Relaxed structures: NbW2CN2

In NbW2CN2, every Nb atom was replaced by V or Ta. Each began in the structure of NbW2CN2, and the atoms and the lattice relaxed within its symmetry.

NbW2CN2 (P3m1), relaxed in PBEsol (VASP):
{"group": "P3m1", "cell": {"a": 2.901, "c": 8.552}, "sites": [["C", "1a", 0, 0, 0.6579], ["N", "1a", 0, 0, 0.0098], ["N", "1a", 0, 0, 0.3319], ["Nb", "1b", "1/3", "2/3", 0.8326], ["W", "1b", "1/3", "2/3", 0.1679], ["W", "1b", "1/3", "2/3", 0.4998]]}

VW2CN2 (P3m1), relaxed in PBEsol (VASP):
{"group": "P3m1", "cell": {"a": 2.844, "c": 8.289}, "sites": [["C", "1a", 0, 0, 0.6725], ["N", "1a", 0, 0, 0.331], ["N", "1a", 0, 0, 0.9958], ["V", "1b", "1/3", "2/3", 0.8331], ["W", "1b", "1/3", "2/3", 0.1611], ["W", "1b", "1/3", "2/3", 0.5064]]}

TaW2CN2 (P3m1), relaxed in PBEsol (VASP):
{"group": "P3m1", "cell": {"a": 2.901, "c": 8.556}, "sites": [["C", "1a", 0, 0, 0.6588], ["N", "1a", 0, 0, 0.0082], ["N", "1a", 0, 0, 0.3322], ["Ta", "1b", "1/3", "2/3", 0.8325], ["W", "1b", "1/3", "2/3", 0.1683], ["W", "1b", "1/3", "2/3", 0.5]]}

VW2CN2 (P3m1), held on the lattice of NbW2CN2, relaxed in PBEsol (VASP):
{"group": "P3m1", "cell": {"a": 2.901, "c": 8.552}, "sites": [["C", "1a", 0, 0, 0.6698], ["N", "1a", 0, 0, 0.3304], ["N", "1a", 0, 0, 0], ["V", "1b", "1/3", "2/3", 0.8317], ["W", "1b", "1/3", "2/3", 0.1619], ["W", "1b", "1/3", "2/3", 0.5062]]}
